Monoclinic Cu2Al2Te3S from first principles

Cu2Al2Te3S was modelled from CuGaS2 (I-42d) by replacing 75% of the S by Te in an ordered pattern, then replacing Ga by Al.

Method
PBEsol: plane-wave DFT (our DFT code), gave the structure
HSE06: hybrid DFT (our DFT code), relaxed for itself
PET-OMat-S: machine-learned potential, relaxed for itself

Computing times, on virtual CPUs of a shared AMD EPYC server
Method | k-points | One run
PBEsol (our DFT code) | 9×9×9 | 4 min on 1 CPU
HSE06 (our DFT code) | 9×9×9 | 1.8 min on 16 CPUs
HSE06 (VASP) | 5×5×5 | not given
PET-OMat-S | n/a | under 1 s on 1 CPU
One run is the wall time to compute the 8-atom cell from scratch, at fixed geometry with those k-points, plus any analysis of its bands, orbitals and charges, which differs between methods.

Spin-orbit coupling is left out of the properties listed below, though the crystal holds Te. The formation energy's elemental references include the S8 molecule.

Structure
data_Cu2Al2Te3S
_symmetry_space_group_name_H-M 'C2'
_symmetry_Int_Tables_number 5
_cell_length_a 12.86
_cell_length_b 5.796
_cell_length_c 5.818
_cell_angle_alpha 90
_cell_angle_beta 116.14
_cell_angle_gamma 90
loop_
_atom_site_label
_atom_site_fract_x
_atom_site_fract_y
_atom_site_fract_z
Te1 0.2494 0.3792 0.2645
S1 0 0.8761 0
Te2 0 0.3691 0.5
Cu1 0.1134 0.0997 0.3362
Al1 0.3822 0.1485 0.1132

Al has 1 S at 2.31 and 3 Te at 2.61 to 2.64 Å; Cu has 1 S at 2.26 and 3 Te at 2.55 to 2.59 Å.

Properties
Property | PBEsol | HSE06 | PET-OMat-S
Band gap (eV) | 0.99 | 2.10 | n/a
Formation energy (eV/atom) | −0.401 | −0.600 | −0.435
Volume per atom (Å³) | 24.33 | 25.13 | 25.34
Bulk modulus (GPa) | n/a | n/a | 56
Harmonic-mean electron mass (m_e) | n/a | 0.216 | n/a
Harmonic-mean hole mass (m_e) | n/a | 0.35 | n/a

In PBEsol the gap is direct; the valence edge is mainly Te p and Cu d.

Stability
At 0 K, PBEsol finds no imaginary vibration at the zone centre.